Relaxed structures: Cu2NiSn

Films of Cu2NiSn with (100) faces were cut to different thicknesses. Each has the bulk's composition, and bare surfaces. Indices refer to the conventional cell of the ordered crystal (Pmmn). The in-plane lattice was held at the bulk's, and all atoms relaxed.

The (100) surface of Cu2NiSn (Pmmn), 4.3 Å film, relaxed in PBEsol (VASP):
8
Lattice="5.2322 0 0 0 4.7462 0 0 0 15.1379" pbc="T T F"
Sn 2.616 3.133 6.24
Cu 1.237 0.711 6.546
Cu 3.996 0.711 6.546
Ni 0 3.082 6.748
Ni 2.616 1.664 8.39
Cu 1.379 4.035 8.592
Cu 3.853 4.035 8.592
Sn 0 1.613 8.898

The (100) surface of Cu2NiSn (Pmmn), 6.4 Å film, relaxed in PBEsol (VASP):
12
Lattice="5.2322 0 0 0 4.7462 0 0 0 17.2757" pbc="T T F"
Sn 2.616 3.08 6.29
Cu 1.292 0.696 6.536
Cu 3.94 0.696 6.536
Ni 0 3.203 6.627
Sn 0 1.637 8.638
Ni 2.616 1.621 8.638
Cu 1.372 4.009 8.638
Cu 3.86 4.009 8.638
Ni 0 3.203 10.648
Cu 1.292 0.696 10.739
Cu 3.94 0.696 10.739
Sn 2.616 3.08 10.986

The (100) surface of Cu2NiSn (Pmmn), 8.6 Å film, relaxed in PBEsol (VASP):
16
Lattice="5.2322 0 0 0 4.7462 0 0 0 19.4136" pbc="T T F"
Sn 2.616 3.095 6.273
Cu 1.281 0.704 6.531
Cu 3.952 0.704 6.531
Ni 0 3.174 6.622
Ni 2.616 1.596 8.585
Cu 1.339 4.045 8.629
Cu 3.894 4.045 8.629
Sn 0 1.677 8.665
Sn 2.616 3.069 10.748
Cu 1.277 0.702 10.784
Cu 3.955 0.702 10.784
Ni 0 3.15 10.829
Ni 2.616 1.573 12.792
Cu 1.335 4.042 12.883
Cu 3.897 4.042 12.883
Sn 0 1.651 13.141
